Relaxed structures: AgCuCl2

Films of AgCuCl2 with (11-20) faces were cut to different thicknesses. Each has the bulk's composition, and bare surfaces. Indices refer to the conventional cell of the ordered crystal (P3m1). The in-plane lattice was held at the bulk's, and all atoms relaxed.

The (11-20) surface of AgCuCl2 (P3m1), 5.9 Å film, relaxed in PBE (VASP):
12
Lattice="6.9127 0 0 0 6.8208 0 0 0 16.9378" pbc="T T F"
Cl 3.015 3.284 6.226
Cl 6.896 5.874 6.506
Ag 4.587 5.067 6.908
Cu 1.096 3.982 7.139
Cl 3.291 0.029 8.469
Ag 4.243 2.533 8.469
Cl 6.837 2.475 8.469
Cu 1.101 6.296 8.469
Cu 1.096 3.982 9.798
Ag 4.587 5.067 10.03
Cl 6.896 5.874 10.432
Cl 3.015 3.284 10.712
